NaSbTeSe (P2/m)

NaSbTeSe was modelled from NaSbTe2 (R-3m) by replacing 50% of the Te by Se in an ordered pattern.

How was it computed?
VASP relaxed the cell in PBEsol, with PBE PAW potentials (Na_pv, Se, Sb, Te), a 370 eV cutoff, Gaussian smearing of 0.02 eV. That geometry also served for the hybrid PBE0@PBE (GPAW). A copy was also relaxed with the machine-learned potential MACE-MPA-0+D3(BJ).

Computing times, on virtual CPUs of a shared server
Method | k-points | One run
PBEsol (VASP) | 6×4×3 | not given
r2SCAN (GPAW) | 6×4×3 | 3.3 min on 4 CPUs
r2SCAN (VASP) | 6×4×3 | not given
PBE0@PBE (GPAW) | 3×2×2 | 60 s on 2 CPUs
MACE-MPA-0+D3(BJ) | n/a | under 1 s on 1 CPU
One run is the wall time to compute the 8-atom cell from scratch, at fixed geometry with those k-points, plus any analysis of its bands, orbitals and charges, which differs between methods.

The PBE0@PBE k-mesh misses a band edge, which was reached by a step of 0.38 eV along the PBEsol bands. Spin-orbit coupling is left out of the properties listed below, though the crystal holds Te.

What does the calculation predict?
Method | Band gap (eV) | Formation energy (eV/atom) | Volume per atom (Å³) | Bulk modulus (GPa)
PBEsol | 0.45 | −0.508 | 28.31 | 34
PBE0@PBE | 1.55 | n/a | n/a | n/a
MACE-MPA-0+D3(BJ) | n/a | −0.560 | 27.78 | 36

In PBEsol the gap is indirect; the valence edge is mainly Te p and Sb s; the conduction edge is mainly Sb p.

What is known of its stability?
At 0 K, PBEsol finds a vibration that is very soft or unstable, though PBEsol in the program GPAW finds no imaginary vibration at the zone centre. Its PBEsol energy of mixing from NaSbTe2 and NaSbSe2 in the R-3m structure is +27 meV/atom.

Where are the atoms?
{"space_group": "P2/m (No. 10)", "abc_angstrom": [7.304, 4.231, 7.723], "angles": [90, 108.43, 90], "sites": [["Na", "1a", 0, 0, 0], ["Na", "1e", 0.5, 0.5, 0], ["Sb", "1f", 0, 0.5, 0.5], ["Sb", "1g", 0.5, 0, 0.5], ["Se", "2m", 0.2404, 0, 0.7167], ["Te", "2n", 0.2533, 0.5, 0.2564]]}